Relaxed structures: Sc2InGaO6

A uniaxial stress strained Sc2InGaO6 along [11-20]. Positive strain is tensile. The atoms and the rest of the lattice relaxed, so that the only stress is the imposed one.

Sc2InGaO6 (R3), -0.75% uniaxial strain along [11-20], relaxed in PBE (VASP):
10
Lattice="2.6416 -1.5483 4.8031 -0.0034 3.0818 4.8002 -2.6484 -1.5483 4.8068" pbc="T T T"
Sc -0.003 0.002 2.067
Sc -0.006 -0.009 5.127
O -0.83 -1.732 5.947
O 1.889 0.132 5.95
O -1.068 1.581 5.944
O 1.046 -1.41 8.423
O -1.735 -0.234 8.426
O 0.666 1.618 8.422
Ga -0.004 -0.004 9.34
In -0.005 -0.018 12.404

Sc2InGaO6 (R3), -1.5% uniaxial strain along [11-20], relaxed in PBE (VASP):
10
Lattice="2.6183 -1.5584 4.8129 -0.0067 3.0866 4.8069 -2.6317 -1.5584 4.8202" pbc="T T T"
Sc -0.007 0.005 2.073
Sc -0.012 -0.019 5.135
O -0.826 -1.744 5.96
O 1.871 0.125 5.965
O -1.062 1.579 5.953
O 1.028 -1.423 8.441
O -1.728 -0.245 8.446
O 0.653 1.615 8.438
Ga -0.007 -0.009 9.36
In -0.01 -0.036 12.428

Sc2InGaO6 (R3), -2.25% uniaxial strain along [11-20], relaxed in PBE (VASP):
10
Lattice="2.5951 -1.569 4.823 -0.0099 3.0916 4.8135 -2.6149 -1.569 4.8338" pbc="T T T"
Sc -0.01 0.008 2.08
Sc -0.019 -0.03 5.143
O -0.822 -1.756 5.973
O 1.854 0.117 5.981
O -1.055 1.578 5.963
O 1.009 -1.437 8.459
O -1.722 -0.256 8.466
O 0.641 1.613 8.454
Ga -0.011 -0.013 9.382
In -0.015 -0.055 12.452

Sc2InGaO6 (R3), -2.25% uniaxial strain along [11-20], other dimensions held, relaxed in PBE (VASP):
10
Lattice="2.605 -1.5386 4.7936 0 3.0773 4.7936 -2.605 -1.5386 4.7936" pbc="T T T"
Sc -0.005 0.009 2.068
Sc -0.006 -0.008 5.116
O -0.811 -1.724 5.93
O 1.868 0.14 5.94
O -1.043 1.584 5.929
O 1.03 -1.394 8.403
O -1.7 -0.228 8.403
O 0.656 1.622 8.406
Ga 0.004 0.009 9.327
In 0.008 -0.01 12.382
